SrPb2Br5Cl (Cm)

This crystal was modelled from CaPb2Br6 (C2/m) by replacing 16.7% of the Br by Cl in an ordered pattern, then replacing Ca by Sr.

Our DFT code relaxed the cell in r2SCAN, with our DFT code's soft PAW datasets, plane waves to 500 eV, Gaussian smearing of 0.02 eV. That geometry also served for the hybrid HSE06 (VASP). A copy was also relaxed with PBEsol (our DFT code) and the machine-learned potential PET-OMat-S.

Computing times, on virtual CPUs of a shared AMD EPYC server
Method | k-points | One run
r2SCAN (our DFT code) | 6×3×6 | 1.7 min on 1 CPU
PBEsol (our DFT code) | 6×3×6 | 76 s on 1 CPU
r2SCAN+D3(BJ) (VASP) | 6×3×6 | not given
SCAN+rVV10 (VASP) | 6×3×6 | not given
DD-r2SCANH (our DFT code) | 3×2×3 | 2 min on 1 CPU
HSE06 (VASP) | 3×2×3 | not given
PET-OMat-S | n/a | under 1 s on 1 CPU
One run is the wall time to compute the 9-atom cell from scratch, at fixed geometry with those k-points, plus any analysis of its bands, orbitals and charges, which differs between methods. One run of DD-r2SCANH (our DFT code) leaves out the run for its permittivity.

Spin-orbit coupling is left out of the properties listed below, though the crystal holds Pb. The formation energy's elemental references include the Br2 molecule.

Property | r2SCAN | HSE06 | PBEsol | PET-OMat-S
Band gap (eV) | 3.83 | 4.34 | 3.31 | n/a
Formation energy (eV/atom) | −1.670 | n/a | −1.480 | −1.530
Volume per atom (Å³) | 34.94 | n/a | 33.53 | 36.62
Bulk modulus (GPa) | n/a | n/a | 11 | 12
Harmonic-mean electron mass (m_e) | 0.810 | n/a | n/a | n/a
Mean electronic permittivity | 3.84 | n/a | 4.30 | n/a

In r2SCAN the gap is nearly direct; the valence edge is mainly Br p; the conduction edge is mainly Pb p.

At 0 K, r2SCAN finds a vibration that is very soft or unstable.

The crystal is monoclinic (Cm). Its primitive cell in POSCAR format:
SrPb2Br5Cl
1.0
0 4.586 0
-0.4442 0 7.7669
8.7751 -2.293 0.9552
Sr Cl Br Pb
1 1 5 2
Direct
0.0107 0.9727 0.0213
0.1716 0.0251 0.3432
0.8361 0.0028 0.6721
0.1535 0.531 0.3069
0.8351 0.4891 0.6702
0.4798 0.7263 0.9597
0.5182 0.2331 0.0363
0.3096 0.7372 0.6192
0.6855 0.2828 0.371

Sr has 5 Br at 3.05 to 3.08 and 1 Cl at 2.89 Å.